Relaxed structures: PdAu3Al

One point defect at a time was put into PdAu3Al: Pd vacancy; N interstitial. The perfect cell has 30 atoms. Its lattice was held, and the atoms relaxed.

PdAu3Al (C2/m), relaxed in r2SCAN+SOC:
{"group": "C2/m", "cell": {"a": 12.006, "b": 2.933, "c": 9.34, "beta": 98.43}, "sites": [["Al", "4i", 0.0628, 0.5, 0.6807], ["Au", "4i", 0.1164, 0, 0.4596], ["Au", "4i", 0.1502, 0.5, 0.958], ["Au", "4i", 0.2455, 0.5, 0.2679], ["Pd", "4i", 0.042, 0, 0.1609]]}

A neutral Pd vacancy in PdAu3Al (C2/m), 30-atom cell, relaxed in r2SCAN:
29
Lattice="-6.0191 4.4078 0.0193 6.0191 4.4078 -0.0193 1.3494 0 -9.2679" pbc="T T T"
Au -0.44 1.5 -8.86
Au -0.44 4.377 -8.86
Au -0.53 7.346 -8.878
Pd 1.631 5.885 -7.758
Pd -4.389 4.4 -7.739
Au -2.034 2.939 -6.788
Au 3.928 4.408 -6.809
Au -2.091 5.877 -6.789
Al 0.182 1.443 -6.333
Al 0.182 4.434 -6.333
Al 0.145 7.346 -6.302
Au 2.059 2.939 -5.2
Au -3.881 4.411 -4.982
Au 2.138 5.874 -5.002
Au -0.741 2.939 -4.284
Au 5.221 4.406 -4.272
Au -0.798 5.879 -4.253
Al 1.193 7.346 -2.952
Al 1.205 1.466 -2.938
Al 1.205 4.411 -2.938
Au 3.38 2.939 -2.509
Au -2.591 4.415 -2.46
Au 3.428 5.87 -2.479
Pd -0.307 2.939 -1.537
Pd 5.744 4.401 -1.504
Pd -0.275 5.884 -1.485
Au 1.891 7.346 -0.379
Au 1.791 1.507 -0.304
Au 1.791 4.37 -0.304

A neutral Pd vacancy in PdAu3Al (C2/m), 30-atom cell, relaxed in PBEsol:
29
Lattice="-5.9398 4.3876 0.0098 5.9398 4.3876 -0.0098 1.3171 0 -9.206" pbc="T T T"
Au -0.457 1.489 -8.786
Au -0.458 4.361 -8.786
Au -0.539 7.313 -8.802
Pd -4.324 4.373 -7.718
Pd 1.616 5.865 -7.728
Au -2.015 2.925 -6.769
Au 3.865 4.386 -6.786
Au -2.075 5.852 -6.776
Al 0.207 1.447 -6.275
Al 0.207 4.403 -6.275
Al 0.153 7.313 -6.238
Au 2.08 2.925 -5.113
Au -3.796 4.388 -4.966
Au 2.144 5.85 -4.975
Au -0.784 2.925 -4.256
Au 5.104 4.388 -4.237
Au -0.836 5.85 -4.227
Al 1.144 7.313 -2.958
Al 1.158 1.459 -2.942
Al 1.158 4.391 -2.942
Au 3.336 2.925 -2.447
Au -2.569 4.395 -2.428
Au 3.371 5.843 -2.438
Pd -0.323 2.925 -1.511
Pd 5.647 4.382 -1.469
Pd -0.292 5.856 -1.459
Au 1.869 7.313 -0.396
Au 1.776 1.498 -0.326
Au 1.776 4.352 -0.326

A neutral N interstitial in PdAu3Al (C2/m), 30-atom cell, relaxed in r2SCAN:
31
Lattice="-6.0191 4.4078 0.0193 6.0191 4.4078 -0.0193 1.3494 0 -9.2679" pbc="T T T"
Au -0.512 1.432 -8.856
Au -0.529 4.394 -8.9
Au -0.512 7.355 -8.856
Pd 1.577 2.923 -7.853
Pd 1.577 5.864 -7.853
Pd -4.252 4.394 -7.766
Au 3.639 4.394 -6.949
Au -2.038 2.906 -6.789
Au -2.038 5.882 -6.789
Al 0.258 1.55 -6.347
Al 0.153 4.394 -6.304
Al 0.258 7.238 -6.347
N 5.489 4.394 -5.925
Au 2.117 2.889 -5.006
Au 2.117 5.898 -5.006
Au -3.686 4.394 -4.943
Au -0.79 2.914 -4.256
Au -0.79 5.873 -4.256
Au 5.173 4.394 -3.879
Al 1.152 4.394 -3.011
Al 1.183 1.424 -2.944
Al 1.183 7.363 -2.944
Au 3.373 2.879 -2.434
Au -2.585 4.394 -2.401
Au 3.373 5.909 -2.434
Pd -0.288 2.911 -1.52
Pd -0.288 5.876 -1.52
Pd 5.785 4.394 -1.33
Au 1.846 4.394 -0.481
Au 1.881 1.497 -0.372
Au 1.881 7.291 -0.372

A neutral N interstitial in PdAu3Al (C2/m), 30-atom cell, relaxed in PBEsol:
31
Lattice="-5.9398 4.3876 0.0098 5.9398 4.3876 -0.0098 1.3171 0 -9.206" pbc="T T T"
Au -0.526 1.43 -8.776
Au -0.542 4.374 -8.824
Au -0.526 7.317 -8.776
Pd 1.567 2.914 -7.814
Pd 1.567 5.833 -7.814
Pd -4.204 4.374 -7.741
Au 3.627 4.374 -6.928
Au -2.014 2.888 -6.77
Au -2.014 5.859 -6.77
Al 0.299 1.551 -6.269
Al 0.299 7.196 -6.269
Al 0.166 4.374 -6.245
N 5.426 4.374 -5.87
Au 2.144 2.895 -4.967
Au 2.144 5.852 -4.967
Au -3.603 4.374 -4.929
Au -0.82 2.901 -4.224
Au -0.82 5.847 -4.224
Au 4.984 4.374 -3.875
Al 1.123 1.41 -2.963
Al 1.111 4.374 -3.001
Al 1.123 7.337 -2.963
Au 3.311 2.851 -2.373
Au -2.564 4.374 -2.376
Au 3.311 5.896 -2.373
Pd -0.305 2.897 -1.489
Pd -0.305 5.85 -1.489
Pd 5.67 4.374 -1.328
Au 1.821 4.374 -0.486
Au 1.846 1.476 -0.387
Au 1.846 7.271 -0.387

A neutral N interstitial in PdAu3Al (C2/m), 30-atom cell, relaxed in r2SCAN+SOC:
31
Lattice="-6.0032 4.3988 0.0174 6.0032 4.3988 -0.0174 1.343 0 -9.2426" pbc="T T T"
Au -0.538 4.385 -8.864
Au -0.523 1.431 -8.823
Au -0.523 7.339 -8.823
Pd 1.576 2.917 -7.838
Pd 1.576 5.853 -7.838
Pd -4.24 4.385 -7.75
Au 3.636 4.385 -6.935
Au -2.031 2.899 -6.772
Au -2.031 5.871 -6.772
Al 0.261 1.549 -6.319
Al 0.156 4.385 -6.276
Al 0.261 7.22 -6.319
N 5.471 4.385 -5.901
Au 2.12 2.884 -4.998
Au 2.12 5.885 -4.998
Au -3.663 4.385 -4.937
Au -0.789 2.908 -4.238
Au -0.789 5.861 -4.238
Au 5.135 4.385 -3.867
Al 1.172 1.419 -2.951
Al 1.15 4.385 -3.011
Al 1.172 7.351 -2.951
Au 3.359 2.868 -2.424
Au -2.58 4.385 -2.395
Au 3.359 5.902 -2.424
Pd -0.293 2.906 -1.506
Pd -0.293 5.864 -1.506
Pd 5.759 4.385 -1.32
Au 1.847 4.385 -0.487
Au 1.879 1.49 -0.381
Au 1.879 7.28 -0.381
